Tetragonal Hf4ZrCoBi9 from first principles

The starting structure is that of Zr5NiSb9 (P4/n), with Ni replaced by Co, Sb replaced by Bi, and the Zr on one of its sites replaced by Hf.

VASP relaxed the atoms and the lattice in PBE, with PBE PAW potentials (Co, Zr_sv, Hf_pv, Bi), a 520 eV cutoff, Gaussian smearing of 0.1 eV and 3×3×3 k-points along the computed cell's own vectors. The spins are collinear and spin–orbit coupling is left out, so no moment has an orbital part. An atom's moment is the part within a sphere round it, so the atoms' moments needn't add up to the cell's. In a test, a search of spin orders like the one below ended with antiparallel spins for three in four known antiferromagnets, and with parallel ones for seven in eight ferromagnets.

Computing times, on virtual CPUs of a shared Intel Xeon server
Method | k-points | Work | Runs | Total CPU time
PBE (VASP) | 3×3×3 | 1 cell of 30 atoms, relaxed | 3 | 1.9 h
A total includes any relaxation, mostly from another method's geometry, and further runs for band edges, spin states, other properties or references, whose cells and meshes can differ.

The PBE formation energy is against the pure elements, each relaxed by the same method, and has no fitted corrections. In a test on known compounds, such values lay typically 0.05 eV per atom from measured enthalpies, and over 0.18 in one case of ten. It doesn't show whether the crystal is stable against other compounds.

Net spin moment of the 30-atom cell: PBE gives 0.00 μB
Formation energy: PBE gives −0.083 eV/atom
Volume: PBE gives 25.56 Å³ per atom

In PBE the state given has no atom with a moment of 0.1 μB or more, and no gap or one of under 0.1 eV. Its spins started with sizes of 2.5 μB on Co. The crystal was first relaxed from a start with parallel spins, and one other pattern of signs was then tried at that geometry. The first state is the one given. The other had no atom with a moment of 0.1 μB or more, with a net moment of 0.00 μB for this cell, and lay within 1 meV per atom of Co of it, above or below. So small a difference leaves the true order open. The relaxation kept the symmetry of the atoms and their starting spins. Any distortions of under 0.02 Å were then averaged out.

The crystal is tetragonal (P4/n). Its 30-atom cell in JSON:
{"lattice_angstrom": [[9.2862, 0.0, 0.0], [0.0, 9.2862, 0.0], [0.0, 0.0, 8.892]], "species": ["Co", "Co", "Zr", "Zr", "Hf", "Hf", "Hf", "Hf", "Hf", "Hf", "Hf", "Hf", "Bi", "Bi", "Bi", "Bi", "Bi", "Bi", "Bi", "Bi", "Bi", "Bi", "Bi", "Bi", "Bi", "Bi", "Bi", "Bi", "Bi", "Bi"], "fractional": [[0.5, 0.5, 0.0], [0.0, 0.0, 0.0], [0.5, 0.0, 0.2586], [0.0, 0.5, 0.7414], [0.3052, 0.5992, 0.2646], [0.6948, 0.4008, 0.2646], [0.8052, 0.0992, 0.7354], [0.1948, 0.9008, 0.7354], [0.4008, 0.3052, 0.7354], [0.5992, 0.6948, 0.7354], [0.9008, 0.8052, 0.2646], [0.0992, 0.1948, 0.2646], [0.7709, 0.5838, 0.999], [0.2291, 0.4162, 0.999], [0.2709, 0.0838, 0.001], [0.7291, 0.9162, 0.001], [0.4162, 0.7709, 0.001], [0.5838, 0.2291, 0.001], [0.9162, 0.2709, 0.999], [0.0838, 0.7291, 0.999], [0.0, 0.5, 0.3791], [0.5, 0.0, 0.6209], [0.2007, 0.898, 0.3779], [0.7993, 0.102, 0.3779], [0.7007, 0.398, 0.6221], [0.2993, 0.602, 0.6221], [0.102, 0.2007, 0.6221], [0.898, 0.7993, 0.6221], [0.602, 0.7007, 0.3779], [0.398, 0.2993, 0.3779]]}

Spin moments in μB, in the same order of atoms:
PBE: 0.00 0.00 0.00 0.00 0.00 0.00 0.00 0.00 0.00 0.00 0.00 0.00 0.00 0.00 0.00 0.00 0.00 0.00 0.00 0.00 0.00 0.00 0.00 0.00 0.00 0.00 0.00 0.00 0.00 0.00